Relaxed structures: CaZrO3

In CaZrO3, a fraction x of the Zr atoms was replaced by Hf. Every composition used one cell of 10 atoms with 2 of these sites, and the atoms and the lattice relaxed.

CaZrO3 (Cmcm), relaxed in LDA (VASP):
{"group": "Cmcm", "cell": {"a": 3.137, "b": 10.221, "c": 7.561}, "sites": [["Ca", "4c", 0, 0.2592, 0.75], ["O", "4c", 0, 0.0817, 0.25], ["O", "8f", 0, 0.3708, 0.062], ["Zr", "4a", 0, 0, 0]]}

CaZrO3 (Cmcm), relaxed in vdW-DF3-opt1 (Quantum ESPRESSO):
{"group": "Cmcm", "cell": {"a": 3.164, "b": 10.329, "c": 7.638}, "sites": [["Ca", "4c", 0, 0.2596, 0.75], ["O", "4c", 0, 0.081, 0.25], ["O", "8f", 0, 0.3711, 0.0615], ["Zr", "4a", 0, 0, 0]]}

CaZrO3 (Cmcm), relaxed in HISS+SOC (our DFT code):
{"group": "Cmcm", "cell": {"a": 3.163, "b": 10.388, "c": 7.622}, "sites": [["Ca", "4c", 0, 0.2605, 0.75], ["O", "4c", 0, 0.0797, 0.25], ["O", "8f", 0, 0.373, 0.0596], ["Zr", "4a", 0, 0, 0]]}

CaZrO3 (Cmcm), relaxed in optB88-vdW (SIESTA):
{"group": "Cmcm", "cell": {"a": 3.191, "b": 10.439, "c": 7.689}, "sites": [["Ca", "4c", 0, 0.2601, 0.75], ["O", "4c", 0, 0.0804, 0.25], ["O", "8f", 0, 0.3713, 0.0608], ["Zr", "4a", 0, 0, 0]]}

Ca2HfZrO6 (C2/m), relaxed in PBEsol (our DFT code):
{"group": "C2/m", "cell": {"a": 10.319, "b": 3.148, "c": 7.609, "beta": 90.12}, "sites": [["Ca", "4i", 0.2398, 0.5, 0.249], ["Hf", "2a", 0, 0, 0], ["O", "4i", 0.0803, 0, 0.2491], ["O", "4i", 0.1278, 0.5, 0.9395], ["O", "4i", 0.1287, 0.5, 0.5614], ["Zr", "2c", 0, 0, 0.5]]}

Ca2HfZrO6 (C2/m), relaxed in r2SCAN (our DFT code):
{"group": "C2/m", "cell": {"a": 10.379, "b": 3.161, "c": 7.64, "beta": 90.14}, "sites": [["Ca", "4i", 0.2399, 0.5, 0.2488], ["Hf", "2a", 0, 0, 0], ["O", "4i", 0.0795, 0, 0.2489], ["O", "4i", 0.1274, 0.5, 0.9403], ["O", "4i", 0.1285, 0.5, 0.5607], ["Zr", "2c", 0, 0, 0.5]]}

Ca2HfZrO6 (C2/m), relaxed in LDA (VASP):
{"group": "C2/m", "cell": {"a": 10.198, "b": 3.121, "c": 7.54, "beta": 90.17}, "sites": [["Ca", "4i", 0.2408, 0.5, 0.2485], ["Hf", "2a", 0, 0, 0], ["O", "4i", 0.0804, 0, 0.2485], ["O", "4i", 0.1279, 0.5, 0.9394], ["O", "4i", 0.1298, 0.5, 0.5623], ["Zr", "2c", 0, 0, 0.5]]}

Ca2HfZrO6 (C2/m), relaxed in vdW-DF3-opt1 (Quantum ESPRESSO):
{"group": "C2/m", "cell": {"a": 10.314, "b": 3.152, "c": 7.621, "beta": 90.11}, "sites": [["Ca", "4i", 0.2404, 0.5, 0.249], ["Hf", "2a", 0, 0, 0], ["O", "4i", 0.0801, 0, 0.2489], ["O", "4i", 0.1281, 0.5, 0.9395], ["O", "4i", 0.1294, 0.5, 0.5615], ["Zr", "2c", 0, 0, 0.5]]}

Ca2HfZrO6 (C2/m), relaxed in r2SCAN+D3(BJ) (our DFT code):
{"group": "C2/m", "cell": {"a": 10.33, "b": 3.152, "c": 7.618, "beta": 90.13}, "sites": [["Ca", "4i", 0.2404, 0.5, 0.2489], ["Hf", "2a", 0, 0, 0], ["O", "4i", 0.0796, 0, 0.2489], ["O", "4i", 0.1279, 0.5, 0.94], ["O", "4i", 0.1291, 0.5, 0.5609], ["Zr", "2c", 0, 0, 0.5]]}

Ca2HfZrO6 (C2/m), relaxed in HISS+SOC (our DFT code):
{"group": "C2/m", "cell": {"a": 10.379, "b": 3.153, "c": 7.61, "beta": 90.1}, "sites": [["Ca", "4i", 0.2396, 0.5, 0.2492], ["Hf", "2a", 0, 0, 0], ["O", "4i", 0.0791, 0, 0.2493], ["O", "4i", 0.1267, 0.5, 0.9408], ["O", "4i", 0.1273, 0.5, 0.5597], ["Zr", "2c", 0, 0, 0.5]]}

Ca2HfZrO6 (C2/m), relaxed in optB88-vdW (SIESTA):
{"group": "C2/m", "cell": {"a": 10.422, "b": 3.176, "c": 7.669, "beta": 90.11}, "sites": [["Ca", "4i", 0.2399, 0.5, 0.249], ["Hf", "2a", 0, 0, 0], ["O", "4i", 0.0793, 0, 0.2487], ["O", "4i", 0.1278, 0.5, 0.9402], ["O", "4i", 0.1293, 0.5, 0.5606], ["Zr", "2c", 0, 0, 0.5]]}

CaHfO3 (Cmcm), relaxed in HSE06 (our DFT code):
{"group": "Cmcm", "cell": {"a": 3.152, "b": 10.396, "c": 7.625}, "sites": [["Ca", "4c", 0, 0.2608, 0.75], ["Hf", "4a", 0, 0, 0], ["O", "4c", 0, 0.0787, 0.25], ["O", "8f", 0, 0.3729, 0.0594]]}

CaHfO3 (Cmcm), relaxed in PBEsol (our DFT code):
{"group": "Cmcm", "cell": {"a": 3.136, "b": 10.308, "c": 7.595}, "sites": [["Ca", "4c", 0, 0.2601, 0.75], ["Hf", "4a", 0, 0, 0], ["O", "4c", 0, 0.0794, 0.25], ["O", "8f", 0, 0.3718, 0.0606]]}

CaHfO3 (Cmcm), relaxed in r2SCAN (our DFT code):
{"group": "Cmcm", "cell": {"a": 3.148, "b": 10.364, "c": 7.621}, "sites": [["Ca", "4c", 0, 0.26, 0.75], ["Hf", "4a", 0, 0, 0], ["O", "4c", 0, 0.0785, 0.25], ["O", "8f", 0, 0.3721, 0.0598]]}

CaHfO3 (Cmcm), relaxed in LDA (VASP):
{"group": "Cmcm", "cell": {"a": 3.105, "b": 10.177, "c": 7.516}, "sites": [["Ca", "4c", 0, 0.2592, 0.75], ["Hf", "4a", 0, 0, 0], ["O", "4c", 0, 0.0791, 0.25], ["O", "8f", 0, 0.3714, 0.0608]]}

CaHfO3 (Cmcm), relaxed in r2SCAN+D3(BJ) (our DFT code):
{"group": "Cmcm", "cell": {"a": 3.139, "b": 10.317, "c": 7.601}, "sites": [["Ca", "4c", 0, 0.2596, 0.75], ["Hf", "4a", 0, 0, 0], ["O", "4c", 0, 0.0786, 0.25], ["O", "8f", 0, 0.3716, 0.0601]]}

CaHfO3 (Cmcm), relaxed in HISS+SOC (our DFT code):
{"group": "Cmcm", "cell": {"a": 3.143, "b": 10.37, "c": 7.598}, "sites": [["Ca", "4c", 0, 0.2603, 0.75], ["Hf", "4a", 0, 0, 0], ["O", "4c", 0, 0.0784, 0.25], ["O", "8f", 0, 0.373, 0.0593]]}
